Relaxed structures: InSb3Se3Te3

The amount of Sn in InSb3Se3Te3 was varied, by putting it in place of one Sb atom (site 2 of 3) in cells of 40 and 20 atoms. In each cell the atoms and the lattice relaxed.

Sn substituting for Sb (site 2 of 3) in InSb3Se3Te3 (R3m), 8.33% Sn, relaxed in PBE+D3(BJ) (VASP):
{"group": "R3m", "cell": {"a": 8.307, "c": 56.877}, "sites": [["In", "3a", 0, 0, 0.7978], ["In", "9b", 0.1671, 0.3343, 0.1314], ["Sb", "3a", 0, 0, 0.2014], ["Sb", "3a", 0, 0, 0.3026], ["Sb", "9b", 0.003, 0.5015, 0.6987], ["Sb", "9b", 0.167, 0.3339, 0.6349], ["Sb", "9b", 0.167, 0.3341, 0.5348], ["Se", "3a", 0, 0, 0.3914], ["Se", "3a", 0, 0, 0.608], ["Se", "3a", 0, 0, 0.9992], ["Se", "9b", 0.0031, 0.5016, 0.6081], ["Se", "9b", 0.0032, 0.5016, 0.9987], ["Se", "9b", 0.1703, 0.3406, 0.7248], ["Sn", "3a", 0, 0, 0.698], ["Te", "3a", 0, 0, 0.1041], ["Te", "3a", 0, 0, 0.499], ["Te", "3a", 0, 0, 0.8992], ["Te", "9b", 0.0003, 0.5002, 0.1036], ["Te", "9b", 0.0006, 0.5003, 0.8992], ["Te", "9b", 0.0008, 0.5004, 0.499]]}

Sn substituting for Sb (site 2 of 3) in InSb3Se3Te3 (R3m), 16.7% Sn, relaxed in PBE+D3(BJ) (VASP):
20
Lattice="-4.1581 0 0 -2.079 -3.601 0 -2.0791 -1.2004 37.6735" pbc="T T T"
Sn -4.158 -2.401 1.8
Se -2.079 -1.2 3.246
Te -6.237 -3.601 5.803
In -4.158 -2.401 7.375
Te -2.079 -1.2 9.321
Sb -6.237 -3.601 11.346
Te -4.158 -2.401 13.109
Se -2.079 -1.2 15.545
Sb -6.237 -3.601 17.067
Se -4.158 -2.401 18.823
Sb -2.079 -1.2 20.659
Se -6.237 -3.601 22.142
Te -4.158 -2.401 24.72
In -2.079 -1.2 26.292
Te -6.237 -3.601 28.235
Sb -4.158 -2.401 30.269
Te -2.079 -1.2 32.039
Se -6.237 -3.601 34.331
Sb -4.158 -2.401 35.877
Se -2.079 -1.2 37.572
